Relaxed structures: HfZr2S3Se3

In HfZr2S3Se3, every Hf atom was replaced by V, Sn or Pt. Each began in the structure of HfZr2S3Se3, and the atoms and the lattice relaxed within its symmetry.

HfZr2S3Se3 (R3), relaxed in LDA (GPAW):
{"group": "R3", "cell": {"a": 6.286, "c": 17.436}, "sites": [["Hf", "3a", 0, 0, 0.3296], ["S", "9b", 0.0001, 0.6702, 0.2489], ["Se", "9b", 0.0012, 0.3344, 0.0889], ["Zr", "3a", 0, 0, 0.662], ["Zr", "3a", 0, 0, 0.9952]]}

HfZr2S3Se3 (R3), relaxed in vdW-DF-cx (SIESTA):
{"group": "R3", "cell": {"a": 6.388, "c": 17.907}, "sites": [["Hf", "3a", 0, 0, 0.3292], ["S", "9b", 0.0037, 0.6667, 0.9171], ["Se", "9b", 0.0001, 0.3319, 0.4207], ["Zr", "3a", 0, 0, 0.662], ["Zr", "3a", 0, 0, 0.9954]]}

VZr2S3Se3 (R3), spin-polarized, relaxed in rev-vdW-DF2 (VASP):
{"group": "R3", "cell": {"a": 6.198, "c": 17.778}, "sites": [["S", "9b", 0.0008, 0.6879, 0.7498], ["Se", "9b", 0.0134, 0.3459, 0.2453], ["V", "3a", 0, 0, 0.6682], ["Zr", "3a", 0, 0, 0.0063], ["Zr", "3a", 0, 0, 0.3403]]}

SnZr2S3Se3 (R3), relaxed in rev-vdW-DF2 (VASP):
{"group": "R3", "cell": {"a": 6.484, "c": 18.201}, "sites": [["S", "9b", 0.0004, 0.6756, 0.7487], ["Se", "9b", 0.0208, 0.3338, 0.9139], ["Sn", "3a", 0, 0, 0.6547], ["Zr", "3a", 0, 0, 0.0119], ["Zr", "3a", 0, 0, 0.3457]]}

PtZr2S3Se3 (R3), relaxed in rev-vdW-DF2 (VASP):
{"group": "R3", "cell": {"a": 6.243, "c": 18.203}, "sites": [["Pt", "3a", 0, 0, 0.6661], ["S", "9b", 0.0011, 0.6838, 0.7487], ["Se", "9b", 0.0119, 0.3439, 0.2467], ["Zr", "3a", 0, 0, 0.0068], ["Zr", "3a", 0, 0, 0.3408]]}

PtZr2S3Se3 (R3), relaxed in LDA (GPAW):
{"group": "R3", "cell": {"a": 6.124, "c": 17.681}, "sites": [["Pt", "3a", 0, 0, 0.3335], ["S", "9b", 0.0176, 0.6675, 0.9162], ["Se", "9b", 0.001, 0.3222, 0.4217], ["Zr", "3a", 0, 0, 0.6596], ["Zr", "3a", 0, 0, 0.9932]]}

PtZr2S3Se3 (R3), relaxed in vdW-DF-cx (SIESTA):
{"group": "R3", "cell": {"a": 6.227, "c": 18.12}, "sites": [["Pt", "3a", 0, 0, 0.667], ["S", "9b", 0.0013, 0.6835, 0.7492], ["Se", "9b", 0.0108, 0.3426, 0.246], ["Zr", "3a", 0, 0, 0.0065], ["Zr", "3a", 0, 0, 0.3407]]}

PtZr2S3Se3 (R3), held on the lattice of HfZr2S3Se3, relaxed in r2SCAN+D3(BJ) (VASP):
{"group": "R3", "cell": {"a": 6.429, "c": 18.065}, "sites": [["Pt", "3a", 0, 0, 0.3339], ["S", "9b", 0.0209, 0.6684, 0.922], ["Se", "9b", 0.002, 0.3197, 0.4162], ["Zr", "3a", 0, 0, 0.6585], ["Zr", "3a", 0, 0, 0.9932]]}

PtZr2S3Se3 (R3), held on the lattice of HfZr2S3Se3, relaxed in rev-vdW-DF2 (VASP):
{"group": "R3", "cell": {"a": 6.404, "c": 17.982}, "sites": [["Pt", "3a", 0, 0, 0.666], ["S", "9b", 0.0015, 0.6858, 0.7466], ["Se", "9b", 0.0134, 0.3451, 0.2484], ["Zr", "3a", 0, 0, 0.0073], ["Zr", "3a", 0, 0, 0.3416]]}
